Relaxed structures: CuGePSe

In CuGePSe, every Cu atom was replaced by Li, Ag or Au. Each began in the structure of CuGePSe, and the atoms and the lattice relaxed within its symmetry.

CuGePSe (R3m), relaxed in OFR2 (VASP):
{"group": "R3m", "cell": {"a": 3.834, "c": 18.973}, "sites": [["Cu", "3a", 0, 0, 0.9994], ["Ge", "3a", 0, 0, 0.4995], ["P", "3a", 0, 0, 0.8835], ["Se", "3a", 0, 0, 0.3749]]}

CuGePSe (R3m), relaxed in HSE12s (our DFT code):
{"group": "R3m", "cell": {"a": 3.845, "c": 19.174}, "sites": [["Cu", "3a", 0, 0, 0.9991], ["Ge", "3a", 0, 0, 0.4986], ["P", "3a", 0, 0, 0.8818], ["Se", "3a", 0, 0, 0.3778]]}

LiGePSe (R3m), relaxed in PBEsol (our DFT code):
{"group": "R3m", "cell": {"a": 3.825, "c": 20.042}, "sites": [["Ge", "3a", 0, 0, 0.4948], ["Li", "3a", 0, 0, 0.0044], ["P", "3a", 0, 0, 0.8776], ["Se", "3a", 0, 0, 0.3804]]}

LiGePSe (R3m), relaxed in OFR2 (VASP):
{"group": "R3m", "cell": {"a": 3.819, "c": 20.061}, "sites": [["Ge", "3a", 0, 0, 0.4948], ["Li", "3a", 0, 0, 0.0041], ["P", "3a", 0, 0, 0.8776], ["Se", "3a", 0, 0, 0.3808]]}

LiGePSe (R3m), relaxed in HSE06 (our DFT code):
{"group": "R3m", "cell": {"a": 3.832, "c": 20.209}, "sites": [["Ge", "3a", 0, 0, 0.4947], ["Li", "3a", 0, 0, 0.0047], ["P", "3a", 0, 0, 0.8764], ["Se", "3a", 0, 0, 0.3815]]}

LiGePSe (R3m), relaxed in HSE12s (our DFT code):
{"group": "R3m", "cell": {"a": 3.825, "c": 20.194}, "sites": [["Ge", "3a", 0, 0, 0.5053], ["Li", "3a", 0, 0, 0.9954], ["P", "3a", 0, 0, 0.1237], ["Se", "3a", 0, 0, 0.6183]]}

AgGePSe (R3m), relaxed in PBEsol (our DFT code):
{"group": "R3m", "cell": {"a": 3.891, "c": 20.673}, "sites": [["Ag", "3a", 0, 0, 0.9923], ["Ge", "3a", 0, 0, 0.4995], ["P", "3a", 0, 0, 0.8789], ["Se", "3a", 0, 0, 0.3867]]}

AgGePSe (R3m), relaxed in OFR2 (VASP):
{"group": "R3m", "cell": {"a": 3.877, "c": 20.851}, "sites": [["Ag", "3a", 0, 0, 0.9915], ["Ge", "3a", 0, 0, 0.4991], ["P", "3a", 0, 0, 0.8785], ["Se", "3a", 0, 0, 0.3881]]}

AgGePSe (R3m), relaxed in HSE06 (our DFT code):
{"group": "R3m", "cell": {"a": 3.896, "c": 21.008}, "sites": [["Ag", "3a", 0, 0, 0.9915], ["Ge", "3a", 0, 0, 0.4987], ["P", "3a", 0, 0, 0.8774], ["Se", "3a", 0, 0, 0.3896]]}

AgGePSe (R3m), relaxed in HSE12s (our DFT code):
{"group": "R3m", "cell": {"a": 3.886, "c": 21.061}, "sites": [["Ag", "3a", 0, 0, 0.9915], ["Ge", "3a", 0, 0, 0.4985], ["P", "3a", 0, 0, 0.8771], ["Se", "3a", 0, 0, 0.3902]]}

AuGePSe (R3m), relaxed in PBEsol (our DFT code):
{"group": "R3m", "cell": {"a": 3.888, "c": 20.687}, "sites": [["Au", "3a", 0, 0, 0.0107], ["Ge", "3a", 0, 0, 0.4989], ["P", "3a", 0, 0, 0.1196], ["Se", "3a", 0, 0, 0.6135]]}

AuGePSe (R3m), relaxed in OFR2 (VASP):
{"group": "R3m", "cell": {"a": 3.872, "c": 20.834}, "sites": [["Au", "3a", 0, 0, 0.9882], ["Ge", "3a", 0, 0, 0.5008], ["P", "3a", 0, 0, 0.8802], ["Se", "3a", 0, 0, 0.3881]]}

AuGePSe (R3m), relaxed in HSE06 (our DFT code):
{"group": "R3m", "cell": {"a": 3.898, "c": 20.777}, "sites": [["Au", "3a", 0, 0, 0.0117], ["Ge", "3a", 0, 0, 0.4994], ["P", "3a", 0, 0, 0.1205], ["Se", "3a", 0, 0, 0.6111]]}

AuGePSe (R3m), relaxed in HSE12s (our DFT code):
{"group": "R3m", "cell": {"a": 3.889, "c": 20.771}, "sites": [["Au", "3a", 0, 0, 0.9882], ["Ge", "3a", 0, 0, 0.5005], ["P", "3a", 0, 0, 0.8792], ["Se", "3a", 0, 0, 0.3894]]}
